Relaxed structures: BeZnSi2P4

In BeZnSi2P4, one Zn atom in 4 was replaced by Cu, Ga or Sb. All runs used one cell of 32 atoms, in which the atoms and the lattice relaxed.

BeZnSi2P4 (I-4), relaxed in vdW-DF2 (VASP):
{"group": "I-4", "cell": {"a": 5.358, "c": 10.58}, "sites": [["Be", "2a", 0, 0, 0], ["P", "8g", 0.2349, 0.7475, 0.8811], ["Si", "2b", 0, 0, 0.5], ["Si", "2d", 0, 0.5, 0.75], ["Zn", "2c", 0, 0.5, 0.25]]}

Cu substituting for Zn in BeZnSi2P4 (I-4), 1 in 4, relaxed in r2SCAN (VASP):
{"group": "I-4", "cell": {"a": 7.361, "c": 20.789}, "sites": [["Be", "8g", 0.2494, 0.2505, 0.8747], ["Cu", "2d", 0, 0.5, 0.75], ["P", "8g", 0.0049, 0.2428, 0.3153], ["P", "8g", 0.0054, 0.7435, 0.0655], ["P", "8g", 0.0057, 0.7425, 0.5652], ["P", "8g", 0.0067, 0.2486, 0.8139], ["Si", "4e", 0, 0, 0.2503], ["Si", "4f", 0, 0.5, 0.0003], ["Si", "8g", 0.2479, 0.7492, 0.8745], ["Zn", "2a", 0, 0, 0], ["Zn", "2b", 0, 0, 0.5], ["Zn", "2c", 0, 0.5, 0.25]]}

Cu substituting for Zn in BeZnSi2P4 (I-4), 1 in 4, relaxed in PBEsol (VASP):
{"group": "I-4", "cell": {"a": 7.336, "c": 20.739}, "sites": [["Be", "8g", 0.2493, 0.2504, 0.8746], ["Cu", "2d", 0, 0.5, 0.75], ["P", "8g", 0.0067, 0.2438, 0.3154], ["P", "8g", 0.0072, 0.7446, 0.0657], ["P", "8g", 0.0075, 0.7435, 0.5654], ["P", "8g", 0.0086, 0.2505, 0.8137], ["Si", "4e", 0, 0, 0.25], ["Si", "4f", 0, 0.5, 0.0003], ["Si", "8g", 0.2475, 0.7493, 0.8743], ["Zn", "2a", 0, 0, 0], ["Zn", "2b", 0, 0, 0.5], ["Zn", "2c", 0, 0.5, 0.25]]}

Cu substituting for Zn in BeZnSi2P4 (I-4), 1 in 4, relaxed in vdW-DF2 (VASP):
{"group": "I-4", "cell": {"a": 7.53, "c": 21.272}, "sites": [["Be", "8g", 0.2494, 0.7496, 0.6253], ["Cu", "2d", 0, 0.5, 0.75], ["P", "8g", 0.0062, 0.2417, 0.3157], ["P", "8g", 0.0067, 0.7421, 0.0657], ["P", "8g", 0.0069, 0.7414, 0.5656], ["P", "8g", 0.0076, 0.2464, 0.8147], ["Si", "4e", 0, 0, 0.2504], ["Si", "4f", 0, 0.5, 0.0002], ["Si", "8g", 0.2484, 0.7494, 0.8746], ["Zn", "2a", 0, 0, 0], ["Zn", "2b", 0, 0, 0.5], ["Zn", "2c", 0, 0.5, 0.25]]}

Ga substituting for Zn in BeZnSi2P4 (I-4), 1 in 4, relaxed in r2SCAN (VASP):
{"group": "I-4", "cell": {"a": 7.417, "c": 20.628}, "sites": [["Be", "8g", 0.2488, 0.2494, 0.3754], ["Ga", "2d", 0, 0.5, 0.75], ["P", "8g", 0.0054, 0.2403, 0.8154], ["P", "8g", 0.0055, 0.7438, 0.0655], ["P", "8g", 0.006, 0.2438, 0.3155], ["P", "8g", 0.0062, 0.7422, 0.5649], ["Si", "4e", 0, 0, 0.2521], ["Si", "4f", 0, 0.5, 0.0006], ["Si", "8g", 0.2477, 0.7513, 0.3757], ["Zn", "2a", 0, 0, 0], ["Zn", "2b", 0, 0, 0.5], ["Zn", "2c", 0, 0.5, 0.25]]}

Ga substituting for Zn in BeZnSi2P4 (I-4), 1 in 4, relaxed in PBEsol (VASP):
{"group": "I-4", "cell": {"a": 7.394, "c": 20.579}, "sites": [["Be", "8g", 0.2491, 0.2493, 0.3754], ["Ga", "2d", 0, 0.5, 0.75], ["P", "8g", 0.007, 0.2407, 0.8158], ["P", "8g", 0.0073, 0.7449, 0.0657], ["P", "8g", 0.0079, 0.2451, 0.3157], ["P", "8g", 0.008, 0.7432, 0.5649], ["Si", "4e", 0, 0, 0.2522], ["Si", "4f", 0, 0.5, 0.0006], ["Si", "8g", 0.2476, 0.7514, 0.3758], ["Zn", "2a", 0, 0, 0], ["Zn", "2b", 0, 0, 0.5], ["Zn", "2c", 0, 0.5, 0.25]]}

Ga substituting for Zn in BeZnSi2P4 (I-4), 1 in 4, relaxed in vdW-DF2 (VASP):
{"group": "I-4", "cell": {"a": 7.581, "c": 21.141}, "sites": [["Be", "8g", 0.2484, 0.2493, 0.3754], ["Ga", "2d", 0, 0.5, 0.75], ["P", "8g", 0.007, 0.7425, 0.0658], ["P", "8g", 0.007, 0.2386, 0.8158], ["P", "8g", 0.0073, 0.7411, 0.5653], ["P", "8g", 0.0074, 0.2425, 0.3159], ["Si", "4e", 0, 0, 0.252], ["Si", "4f", 0, 0.5, 0.0004], ["Si", "8g", 0.2478, 0.751, 0.3757], ["Zn", "2a", 0, 0, 0], ["Zn", "2b", 0, 0, 0.5], ["Zn", "2c", 0, 0.5, 0.25]]}

Sb substituting for Zn in BeZnSi2P4 (I-4), 1 in 4, relaxed in r2SCAN (VASP):
{"group": "I-4", "cell": {"a": 7.465, "c": 20.848}, "sites": [["Be", "8g", 0.2428, 0.2518, 0.3773], ["P", "8g", 0.004, 0.7436, 0.566], ["P", "8g", 0.0045, 0.2451, 0.3153], ["P", "8g", 0.0063, 0.2114, 0.8229], ["P", "8g", 0.0065, 0.7393, 0.0626], ["Sb", "2d", 0, 0.5, 0.75], ["Si", "4e", 0, 0, 0.2527], ["Si", "4f", 0, 0.5, 0.5026], ["Si", "8g", 0.2453, 0.7454, 0.3772], ["Zn", "2a", 0, 0, 0], ["Zn", "2b", 0, 0, 0.5], ["Zn", "2c", 0, 0.5, 0.25]]}

Sb substituting for Zn in BeZnSi2P4 (I-4), 1 in 4, relaxed in PBEsol (VASP):
{"group": "I-4", "cell": {"a": 7.434, "c": 20.787}, "sites": [["Be", "8g", 0.2428, 0.2514, 0.3772], ["P", "8g", 0.0059, 0.7448, 0.566], ["P", "8g", 0.0066, 0.2469, 0.3157], ["P", "8g", 0.0083, 0.2113, 0.8231], ["P", "8g", 0.0087, 0.7408, 0.0628], ["Sb", "2d", 0, 0.5, 0.75], ["Si", "4e", 0, 0, 0.2535], ["Si", "4f", 0, 0.5, 0.5025], ["Si", "8g", 0.2451, 0.7455, 0.3774], ["Zn", "2a", 0, 0, 0], ["Zn", "2b", 0, 0, 0.5], ["Zn", "2c", 0, 0.5, 0.25]]}

Sb substituting for Zn in BeZnSi2P4 (I-4), 1 in 4, relaxed in vdW-DF2 (VASP):
{"group": "I-4", "cell": {"a": 7.648, "c": 21.378}, "sites": [["Be", "8g", 0.2422, 0.2516, 0.3774], ["P", "8g", 0.0053, 0.7426, 0.5664], ["P", "8g", 0.0058, 0.2433, 0.3155], ["P", "8g", 0.0073, 0.2119, 0.8237], ["P", "8g", 0.0082, 0.7373, 0.0628], ["Sb", "2d", 0, 0.5, 0.75], ["Si", "4e", 0, 0, 0.2515], ["Si", "4f", 0, 0.5, 0.5028], ["Si", "8g", 0.2451, 0.2545, 0.1227], ["Zn", "2a", 0, 0, 0], ["Zn", "2b", 0, 0, 0.5], ["Zn", "2c", 0, 0.5, 0.25]]}
